Crystal record: PbSnSSe (P21/m)

The starting structure is that of PbS (Fm-3m), with 1/2 of the Pb replaced by Sn and 1/2 of the S replaced by Se in one ordered arrangement.

r2SCAN: meta-GGA DFT (our DFT code), gave the structure
HSE06: hybrid DFT (our DFT code), relaxed for itself
PBEsol: plane-wave DFT (our DFT code), relaxed for itself

Computing times, on virtual CPUs of a shared Intel Xeon server
Method | k-points | One run
r2SCAN (our DFT code) | 4×6×4 | 3 min on 1 CPU
PBEsol (our DFT code) | 4×6×4 | 1.8 min on 1 CPU
LAK (VASP) | 4×6×4 | not given
mBEEF (VASP) | 4×6×4 | not given
HSE06 (our DFT code) | 2×4×2 | 3.2 min on 1 CPU
One run is the wall time to compute the 8-atom cell from scratch, at fixed geometry with those k-points, plus any analysis of its bands, orbitals and charges, which differs between methods. Semilocal runs correct the energies, forces and stresses of HSE06 (our DFT code) for a coarse k-mesh, and a single run's time leaves them out.

Spin-orbit coupling is left out of the properties listed below, though the crystal holds Pb. The formation energy's elemental references include the S8 molecule. The HSE06 k-mesh is coarse, which can put its gap about 0.05 eV off.

data_PbSnSSe
_symmetry_space_group_name_H-M 'P21/m'
_symmetry_Int_Tables_number 11
_cell_length_a 7.388
_cell_length_b 4.248
_cell_length_c 7.475
_cell_angle_alpha 90
_cell_angle_beta 110.32
_cell_angle_gamma 90
loop_
_atom_site_label
_atom_site_fract_x
_atom_site_fract_y
_atom_site_fract_z
S1 0.4925 0.25 0.2768
Se1 0.0107 0.75 0.2434
Sn1 0.2699 0.25 0.4941
Pb1 0.2499 0.75 0.0058

Property | Method and value
Band gap (eV) | r2SCAN gives 0.66, HSE06 gives 0.91
Formation energy (eV/atom) | r2SCAN gives −0.545, HSE06 gives −0.478, PBEsol gives −0.501
Volume per atom (Å³) | r2SCAN gives 27.50, HSE06 gives 27.70, PBEsol gives 25.93
Bulk modulus (GPa) | PBEsol gives 56

In r2SCAN the conduction edge is mainly Sn p and Pb p. Local-orbital PBEsol in the program SIESTA disagrees on the band gap, giving 0.00 eV. LDA in the program GPAW disagrees on the band gap, giving 0.35 eV. The hybrid HISS in our DFT code has no result, as its relaxation didn't settle in 14 steps.

The polar vibrations of monochalcogenides of Ge, Sn or Pb are sensitive to the pseudopotential, the basis and, with a narrow gap or none, the k-mesh. Under one functional, two programs can differ on them by tens of cm⁻¹, and even on whether the cell is stable, so a difference between methods needn't come from the functional. At 0 K, r2SCAN finds it unstable, with imaginary vibration at the zone centre (down to 41i cm⁻¹), though PBEsol finds no imaginary vibration at the zone centre.